Relaxed structures: AgCuIn2Bi2

Films of AgCuIn2Bi2 with (110) faces were cut to different thicknesses. Each has the bulk's composition, and bare surfaces. Indices refer to the conventional cell of the ordered crystal (F222). On the tetragonal axes of the simpler crystal in which In and Bi aren't told apart, (110) is of the type {112}. The in-plane lattice was held at the bulk's, and all atoms relaxed.

AgCuIn2Bi2 (F222), relaxed in PBEsol:
{"group": "F222", "cell": {"a": 5.559, "b": 9.749, "c": 10.12}, "sites": [["Ag", "4b", 0, 0, 0.5], ["Bi", "8i", 0.25, 0.0884, 0.25], ["Cu", "4a", 0, 0, 0], ["In", "8h", 0.25, 0.25, 0.5863]]}

The (110) surface of AgCuIn2Bi2 (F222), 4.8 Å film, relaxed in r2SCAN:
12
Lattice="5.6741 0 0 0 10.2334 0 0 0 16.9755" pbc="T T F"
Bi 0.076 2.805 6.759
In 1.451 9.096 6.914
In 1.319 6.014 7.047
Ag 4.568 0.199 7.413
Cu 4.561 4.936 7.863
Bi 2.687 2.534 8.373
Bi 4.484 7.65 8.602
Cu 2.61 10.053 9.112
Ag 2.604 5.315 9.562
In 0.178 0.898 9.929
In 0.046 3.979 10.061
Bi 1.421 7.921 10.217

The (110) surface of AgCuIn2Bi2 (F222), 4.8 Å film, relaxed in PBEsol:
12
Lattice="5.611 0 0 0 10.1199 0 0 0 16.9755" pbc="T T F"
Bi 0.006 2.744 6.765
In 1.497 9.056 7
In 1.42 5.923 7.145
Ag 4.446 0.134 7.311
Cu 4.425 4.931 7.744
Bi 2.683 2.511 8.372
Bi 4.409 7.571 8.604
Cu 2.667 9.991 9.232
Ag 2.646 5.194 9.665
In 0.061 0.863 9.83
In 5.595 3.996 9.976
Bi 1.475 7.804 10.211

The (110) surface of AgCuIn2Bi2 (F222), 7.2 Å film, relaxed in r2SCAN:
18
Lattice="5.6741 0 0 0 10.2334 0 0 0 19.3901" pbc="T T F"
Bi 5.421 2.779 6.026
In 1.399 5.838 6.986
Bi 2.598 2.653 7.494
Cu 4.409 4.814 7.456
Ag 4.434 0.123 7.581
In 1.62 9.337 7.913
Bi 4.44 7.255 8.717
Cu 2.89 0.919 9.695
In 0.053 1.306 9.695
In 0.053 4.172 9.695
Ag 2.89 4.753 9.695
Bi 1.339 7.255 10.673
In 4.159 9.337 11.477
Ag 1.345 0.123 11.809
Bi 3.181 2.653 11.896
Cu 1.37 4.814 11.934
In 4.38 5.838 12.404
Bi 0.358 2.779 13.364

The (110) surface of AgCuIn2Bi2 (F222), 7.2 Å film, relaxed in PBEsol:
18
Lattice="5.611 0 0 0 10.1199 0 0 0 19.3901" pbc="T T F"
Bi 5.361 2.754 6.156
In 1.411 5.848 7.151
Ag 4.368 0.112 7.522
Cu 4.34 4.831 7.496
Bi 2.549 2.586 7.655
In 1.558 9.144 7.764
Bi 4.33 7.329 8.742
Cu 2.858 0.652 9.695
In 0.052 1.173 9.695
In 0.052 4.073 9.695
Ag 2.858 4.792 9.695
Bi 1.385 7.329 10.649
In 4.157 9.144 11.626
Bi 3.166 2.586 11.735
Ag 1.347 0.112 11.868
Cu 1.375 4.831 11.894
In 4.304 5.848 12.239
Bi 0.354 2.754 13.234

The (110) surface of AgCuIn2Bi2 (F222), 9.7 Å film, relaxed in r2SCAN:
24
Lattice="5.6741 0 0 0 10.2334 0 0 0 21.8046" pbc="T T F"
Bi 5.596 2.531 6.272
In 1.521 5.619 6.947
In 1.58 9.732 7.257
Ag 4.408 0.073 7.577
Bi 2.688 2.605 7.832
Cu 4.69 4.595 7.763
Bi 4.473 7.287 8.2
In 0.034 1.249 9.835
Ag 2.967 4.872 9.848
Bi 1.551 7.688 9.82
Cu 2.84 0.693 9.852
In 0.168 4.222 10.205
In 4.22 9.339 11.599
Bi 2.836 2.571 11.984
Cu 1.547 5.81 11.952
In 4.353 6.366 11.969
Ag 1.42 9.988 11.957
Bi 5.588 2.171 13.605
Bi 1.699 7.722 13.972
Cu 5.371 9.711 14.041
Ag 5.653 5.19 14.228
In 2.807 4.615 14.548
In 2.866 0.502 14.858
Bi 4.465 7.648 15.533

The (110) surface of AgCuIn2Bi2 (F222), 9.7 Å film, relaxed in PBEsol:
24
Lattice="5.611 0 0 0 10.1199 0 0 0 21.8046" pbc="T T F"
Bi 5.513 2.572 6.328
In 1.474 5.615 7.116
In 1.565 9.476 7.275
Ag 4.364 0.109 7.525
Cu 4.486 4.67 7.665
Bi 2.622 2.544 7.908
Bi 4.372 7.338 8.333
Cu 2.831 0.455 9.806
In 0.037 1.135 9.824
Ag 2.881 4.898 9.797
In 0.109 4.135 10.044
Bi 1.499 7.652 10.004
Bi 2.839 2.592 11.8
In 4.23 9.195 11.761
Cu 1.508 5.515 11.999
In 4.302 6.195 11.981
Ag 1.457 9.958 12.007
Bi 5.578 2.278 13.471
Bi 1.717 7.604 13.897
Cu 5.463 9.73 14.139
Ag 5.586 5.169 14.28
In 2.774 4.416 14.53
In 2.864 0.555 14.688
Bi 4.436 7.632 15.477
